Relaxed structures: ZnIn6GeN8

Shear strain was applied to ZnIn6GeN8 between [1-100] and [0001]. The strain is the decrease of the right angle between them, in hundredths of a radian. Indices refer to the conventional cell of the ordered crystal (P3m1). Only the atoms relaxed in the strained cells.

ZnIn6GeN8 (P3m1), +1.12% shear strain between [1-100] and [0001], relaxed in PBE (VASP):
{"group": "Cm", "cell": {"a": 12.117, "b": 6.995, "c": 5.657, "beta": 90.64}, "sites": [["Ge", "2a", 0.4999, 0.5, 0.4973], ["In", "2a", 0.3349, 0.5, 0.9929], ["In", "2a", 0.495, 0, 0.5044], ["In", "4b", 0.0832, 0.2483, 0.993], ["In", "4b", 0.2527, 0.2421, 0.5049], ["N", "2a", 0.3328, 0, 0.3592], ["N", "2a", 0.3492, 0.5, 0.3857], ["N", "2a", 0.4948, 0, 0.8866], ["N", "2a", 0.4999, 0.5, 0.8334], ["N", "4b", 0.0749, 0.2255, 0.3858], ["N", "4b", 0.2524, 0.2426, 0.8865], ["Zn", "2a", 0.3336, 0, 0]]}

ZnIn6GeN8 (P3m1), +2.25% shear strain between [1-100] and [0001], relaxed in PBE (VASP):
{"group": "Cm", "cell": {"a": 12.117, "b": 6.995, "c": 5.657, "beta": 91.29}, "sites": [["Ge", "2a", 0.4999, 0.5, 0.4973], ["In", "2a", 0.3353, 0.5, 0.9929], ["In", "2a", 0.4953, 0, 0.5041], ["In", "4b", 0.0836, 0.2483, 0.9931], ["In", "4b", 0.2529, 0.242, 0.5051], ["N", "2a", 0.3323, 0, 0.3592], ["N", "2a", 0.3488, 0.5, 0.3856], ["N", "2a", 0.4947, 0, 0.8866], ["N", "2a", 0.4999, 0.5, 0.8335], ["N", "4b", 0.0746, 0.2254, 0.3858], ["N", "4b", 0.2524, 0.2427, 0.8864], ["Zn", "2a", 0.3338, 0, 0]]}

ZnIn6GeN8 (P3m1), +3.38% shear strain between [1-100] and [0001], relaxed in PBE (VASP):
{"group": "Cm", "cell": {"a": 12.118, "b": 6.995, "c": 5.657, "beta": 91.94}, "sites": [["Ge", "2a", 0.4998, 0.5, 0.4974], ["In", "2a", 0.3357, 0.5, 0.9928], ["In", "2a", 0.4955, 0, 0.5038], ["In", "4b", 0.084, 0.2484, 0.9932], ["In", "4b", 0.253, 0.2419, 0.5053], ["N", "2a", 0.3318, 0, 0.3591], ["N", "2a", 0.3484, 0.5, 0.3856], ["N", "2a", 0.4945, 0, 0.8866], ["N", "2a", 0.4998, 0.5, 0.8335], ["N", "4b", 0.0742, 0.2253, 0.3858], ["N", "4b", 0.2523, 0.2428, 0.8864], ["Zn", "2a", 0.3341, 0, 0]]}
